Relaxed structures: ZrNbNiSi2

Films of ZrNbNiSi2 were cut with (001) or (100) faces. Each has the bulk's composition, and bare surfaces. Indices refer to the conventional cell of the ordered crystal (C2/m). The in-plane lattice was held at the bulk's, and all atoms relaxed.

ZrNbNiSi2 (C2/m), relaxed in PBEsol (VASP):
{"group": "C2/m", "cell": {"a": 9.84, "b": 3.671, "c": 9.253, "beta": 117.52}, "sites": [["Nb", "4i", 0.0117, 0, 0.6746], ["Ni", "4i", 0.215, 0.5, 0.3566], ["Si", "4i", 0.0172, 0.5, 0.8786], ["Si", "4i", 0.1395, 0.5, 0.5595], ["Zr", "4i", 0.1963, 0, 0.1091]]}

The (001) surface of ZrNbNiSi2 (C2/m), 8.2 Å film, relaxed in r2SCAN (VASP):
10
Lattice="5.2854 0.0048 0 -1.2881 3.4531 0 0 0 19.4159" pbc="T T F"
Zr 1.339 0.499 6.584
Si 4.11 1.533 6.579
Nb 2.572 2.926 8.195
Ni -0.086 1.935 8.63
Si 1.603 0.598 9.234
Si 3.647 1.361 10.182
Ni 0.05 0.019 10.786
Nb 1.39 2.485 11.221
Si 1.14 0.425 12.837
Zr 3.911 1.459 12.832

The (001) surface of ZrNbNiSi2 (C2/m), 8.2 Å film, relaxed in PBEsol (VASP):
10
Lattice="5.2514 0 0 -1.283 3.4393 0 0 0 19.4159" pbc="T T F"
Zr 1.331 0.496 6.592
Si 4.068 1.517 6.579
Nb 2.551 2.911 8.209
Ni -0.086 1.927 8.608
Si 1.585 0.591 9.235
Si 3.63 1.354 10.181
Ni 0.049 0.018 10.808
Nb 1.38 2.474 11.207
Si 1.146 0.428 12.837
Zr 3.883 1.449 12.824

The (100) surface of ZrNbNiSi2 (C2/m), 8.7 Å film, relaxed in r2SCAN (VASP):
20
Lattice="9.2986 0 0 0 3.6855 0 0 0 21.1154" pbc="T T F"
Ni 4.586 0 6.645
Zr 2.609 1.843 6.749
Si 6.848 0 7.153
Si 1.088 0 8.138
Nb 8.456 1.843 8.274
Nb 5.349 1.843 8.443
Si 3.469 0 8.605
Si 7.02 0 9.579
Zr 2.149 1.843 10.062
Ni 9.231 0 10.25
Ni 6.92 1.843 10.865
Zr 4.704 0 11.053
Si 9.131 1.843 11.537
Si 3.384 1.843 12.511
Nb 1.504 0 12.673
Nb 7.696 0 12.841
Si 5.765 1.843 12.977
Si 0.005 1.843 13.962
Zr 4.244 0 14.367
Ni 2.267 1.843 14.47

The (100) surface of ZrNbNiSi2 (C2/m), 8.7 Å film, relaxed in PBEsol (VASP):
20
Lattice="9.2529 0 0 0 3.6708 0 0 0 21.1154" pbc="T T F"
Ni 4.57 0 6.666
Zr 2.598 1.835 6.777
Si 6.833 0 7.151
Si 1.082 0 8.157
Nb 8.424 1.835 8.285
Nb 5.324 1.835 8.447
Si 3.458 0 8.625
Si 6.985 0 9.577
Zr 2.136 1.835 10.064
Ni 9.193 0 10.258
Ni 6.879 1.835 10.857
Zr 4.683 0 11.052
Si 9.087 1.835 11.538
Si 3.362 1.835 12.49
Nb 1.496 0 12.668
Nb 7.648 0 12.83
Si 5.738 1.835 12.958
Si 9.239 1.835 13.965
Zr 4.221 0 14.338
Ni 2.25 1.835 14.45
